Sn3Hf3S6Te4Se2 (P3)

Sn3Hf3S6Te4Se2 was modelled from SnPtS2Se2 (P3m1; itself made from SnS2 by substitution) by replacing Pt by Hf, then replacing 66.7% of the Se by Te in an ordered pattern.

We optimised the atoms and lattice with plane-wave PBE+D3(BJ), keeping the symmetry. We then ran r2SCAN on the result.

Computing times, on virtual CPUs of a shared Intel Xeon (Granite Rapids) server
Method | k-points | One run
PBE+D3(BJ) | 6×6×3 | 4.5 min on 2 CPUs
r2SCAN | 6×6×3 | 4.3 min on 2 CPUs
One run is the wall time to compute the 18-atom cell from scratch, at fixed geometry with those k-points, plus any analysis of its bands, orbitals and charges, which differs between methods.

The density of states is a broadened average over interpolated bands, and can be 20% or more from the value at the Fermi level itself. Spin-orbit coupling is left out of the properties listed below, though the crystal holds Te. The formation energy's elemental references include the S8 molecule.

The crystal is trigonal (P3). Its primitive cell in fractional coordinates:
a, b, c = 6.546, 6.546, 12.371 Å; α, β, γ = 90°, 90°, 60°
S 0.3353 0.9966 0.2481
S 0.6682 0.3353 0.2481
S 0.9966 0.6682 0.2481
S 0.3293 0.6662 0.7559
S 0.6662 0.0045 0.7559
S 0.0045 0.3293 0.7559
Te 0 0 0.0149
Te 0.3333 0.3333 0.015
Te 0 0 0.5161
Te 0.6667 0.6667 0.5173
Se 0.6667 0.6667 0.9923
Se 0.3333 0.3333 0.4968
Sn 0.3338 0.6616 0.366
Sn 0.6616 0.0046 0.366
Sn 0.0046 0.3338 0.366
Hf 0.3383 0.9949 0.8625
Hf 0.6668 0.3383 0.8625
Hf 0.9949 0.6668 0.8625

Its PBE+D3(BJ) energy of mixing from SnHfS2Se2 and SnHfS2Te2 in the P3m1 structure is +4 meV/atom.

Property | PBE+D3(BJ) | r2SCAN
Band gap (eV) | 0.00 | 0.10
Formation energy (eV/atom) | −0.812 | n/a
Volume per atom (Å³) | 25.50 | n/a
Density of states within 0.4 eV of E_F (states/eV per atom) | 0.19 | n/a

It has no band gap in PBE+D3(BJ).